Relaxed structures: La2CuO4

In La2CuO4, every Cu atom was replaced by Mn, Zn or Pd. Each began in the structure of La2CuO4, and the atoms and the lattice relaxed within its symmetry.

La2CuO4 (I4/mmm), relaxed in BEEF-vdW (VASP):
{"group": "I4/mmm", "cell": {"a": 4.047, "c": 12.686}, "sites": [["Cu", "2a", 0, 0, 0], ["La", "4e", 0, 0, 0.3508], ["O", "4c", 0, 0.5, 0], ["O", "4d", 0, 0.5, 0.25]]}

La2CuO4 (I4/mmm), relaxed in r2SCAN+rVV10 (our DFT code):
{"group": "I4/mmm", "cell": {"a": 3.979, "c": 12.562}, "sites": [["Cu", "2a", 0, 0, 0], ["La", "4e", 0, 0, 0.3519], ["O", "4c", 0, 0.5, 0], ["O", "4d", 0, 0.5, 0.25]]}

La2CuO4 (I4/mmm), relaxed in vdW-DF2 (SIESTA):
{"group": "I4/mmm", "cell": {"a": 4.127, "c": 12.903}, "sites": [["Cu", "2a", 0, 0, 0], ["La", "4e", 0, 0, 0.3509], ["O", "4c", 0, 0.5, 0], ["O", "4d", 0, 0.5, 0.25]]}

La2MnO4 (I4/mmm), spin-polarized, not the ground state, relaxed in r2SCAN (our DFT code):
{"group": "I4/mmm", "cell": {"a": 4.072, "c": 12.532}, "sites": [["La", "4e", 0, 0, 0.3502], ["Mn", "2a", 0, 0, 0], ["O", "4c", 0, 0.5, 0], ["O", "4d", 0, 0.5, 0.25]]}

La2MnO4 (I4/mmm), spin-polarized, not the ground state, relaxed in PBEsol (our DFT code):
{"group": "I4/mmm", "cell": {"a": 3.951, "c": 12.748}, "sites": [["La", "4e", 0, 0, 0.3495], ["Mn", "2a", 0, 0, 0], ["O", "4c", 0, 0.5, 0], ["O", "4d", 0, 0.5, 0.25]]}

La2MnO4 (I4/mmm), spin-polarized, not the ground state, relaxed in r2SCAN+rVV10 (our DFT code):
{"group": "I4/mmm", "cell": {"a": 4.06, "c": 12.465}, "sites": [["La", "4e", 0, 0, 0.3505], ["Mn", "2a", 0, 0, 0], ["O", "4c", 0, 0.5, 0], ["O", "4d", 0, 0.5, 0.25]]}

La2MnO4 (I4/mmm), spin-polarized, not the ground state, relaxed in HSE06 (our DFT code):
{"group": "I4/mmm", "cell": {"a": 4.115, "c": 12.325}, "sites": [["La", "4e", 0, 0, 0.3505], ["Mn", "2a", 0, 0, 0], ["O", "4c", 0, 0.5, 0], ["O", "4d", 0, 0.5, 0.25]]}

La2MnO4 (I4/mmm), spin-polarized, not the ground state, relaxed in vdW-DF2 (SIESTA):
{"group": "I4/mmm", "cell": {"a": 4.146, "c": 12.993}, "sites": [["La", "4e", 0, 0, 0.3494], ["Mn", "2a", 0, 0, 0], ["O", "4c", 0, 0.5, 0], ["O", "4d", 0, 0.5, 0.25]]}

La2ZnO4 (I4/mmm), unstable to distortion according to a learned potential, relaxed in r2SCAN (our DFT code):
{"group": "I4/mmm", "cell": {"a": 4.06, "c": 12.438}, "sites": [["La", "4e", 0, 0, 0.3517], ["O", "4c", 0, 0.5, 0], ["O", "4d", 0, 0.5, 0.25], ["Zn", "2a", 0, 0, 0]]}

La2ZnO4 (I4/mmm), unstable to distortion according to a learned potential, relaxed in PBEsol (our DFT code):
{"group": "I4/mmm", "cell": {"a": 4.034, "c": 12.303}, "sites": [["La", "4e", 0, 0, 0.3518], ["O", "4c", 0, 0.5, 0], ["O", "4d", 0, 0.5, 0.25], ["Zn", "2a", 0, 0, 0]]}

La2ZnO4 (I4/mmm), unstable to distortion according to a learned potential, relaxed in BEEF-vdW (VASP):
{"group": "I4/mmm", "cell": {"a": 4.112, "c": 12.522}, "sites": [["La", "4e", 0, 0, 0.351], ["O", "4c", 0, 0.5, 0], ["O", "4d", 0, 0.5, 0.25], ["Zn", "2a", 0, 0, 0]]}

La2ZnO4 (I4/mmm), unstable to distortion according to a learned potential, relaxed in r2SCAN+rVV10 (our DFT code):
{"group": "I4/mmm", "cell": {"a": 4.049, "c": 12.37}, "sites": [["La", "4e", 0, 0, 0.3521], ["O", "4c", 0, 0.5, 0], ["O", "4d", 0, 0.5, 0.25], ["Zn", "2a", 0, 0, 0]]}

La2ZnO4 (I4/mmm), unstable to distortion according to a learned potential, relaxed in HSE06 (our DFT code):
{"group": "I4/mmm", "cell": {"a": 4.057, "c": 12.405}, "sites": [["La", "4e", 0, 0, 0.3513], ["O", "4c", 0, 0.5, 0], ["O", "4d", 0, 0.5, 0.25], ["Zn", "2a", 0, 0, 0]]}

La2ZnO4 (I4/mmm), unstable to distortion according to a learned potential, relaxed in vdW-DF2 (SIESTA):
{"group": "I4/mmm", "cell": {"a": 4.182, "c": 12.772}, "sites": [["La", "4e", 0, 0, 0.3509], ["O", "4c", 0, 0.5, 0], ["O", "4d", 0, 0.5, 0.25], ["Zn", "2a", 0, 0, 0]]}

La2PdO4 (I4/mmm), unstable to distortion according to a learned potential, relaxed in r2SCAN+rVV10 (our DFT code):
{"group": "I4/mmm", "cell": {"a": 4.054, "c": 12.504}, "sites": [["La", "4e", 0, 0, 0.3497], ["O", "4c", 0, 0.5, 0], ["O", "4d", 0, 0.5, 0.25], ["Pd", "2a", 0, 0, 0]]}

La2PdO4 (I4/mmm), unstable to distortion according to a learned potential, relaxed in HSE06 (our DFT code):
{"group": "I4/mmm", "cell": {"a": 4.045, "c": 12.6}, "sites": [["La", "4e", 0, 0, 0.3489], ["O", "4c", 0, 0.5, 0], ["O", "4d", 0, 0.5, 0.25], ["Pd", "2a", 0, 0, 0]]}

La2PdO4 (I4/mmm), unstable to distortion according to a learned potential, relaxed in vdW-DF2 (SIESTA):
{"group": "I4/mmm", "cell": {"a": 4.202, "c": 12.888}, "sites": [["La", "4e", 0, 0, 0.3484], ["O", "4c", 0, 0.5, 0], ["O", "4d", 0, 0.5, 0.25], ["Pd", "2a", 0, 0, 0]]}

La2PdO4 (I4/mmm), held on the lattice of La2CuO4, relaxed in r2SCAN (our DFT code):
{"group": "I4/mmm", "cell": {"a": 3.991, "c": 12.626}, "sites": [["La", "4e", 0, 0, 0.3503], ["O", "4c", 0, 0.5, 0], ["O", "4d", 0, 0.5, 0.25], ["Pd", "2a", 0, 0, 0]]}

La2PdO4 (I4/mmm), held on the lattice of La2CuO4, relaxed in r2SCAN+rVV10 (our DFT code):
{"group": "I4/mmm", "cell": {"a": 3.979, "c": 12.562}, "sites": [["La", "4e", 0, 0, 0.3507], ["O", "4c", 0, 0.5, 0], ["O", "4d", 0, 0.5, 0.25], ["Pd", "2a", 0, 0, 0]]}

La2PdO4 (I4/mmm), held on the lattice of La2CuO4, relaxed in HSE06 (our DFT code):
{"group": "I4/mmm", "cell": {"a": 3.992, "c": 12.57}, "sites": [["La", "4e", 0, 0, 0.3498], ["O", "4c", 0, 0.5, 0], ["O", "4d", 0, 0.5, 0.25], ["Pd", "2a", 0, 0, 0]]}

La2PdO4 (I4/mmm), held on the lattice of La2CuO4, relaxed in vdW-DF2 (SIESTA):
{"group": "I4/mmm", "cell": {"a": 4.128, "c": 12.903}, "sites": [["La", "4e", 0, 0, 0.3494], ["O", "4c", 0, 0.5, 0], ["O", "4d", 0, 0.5, 0.25], ["Pd", "2a", 0, 0, 0]]}
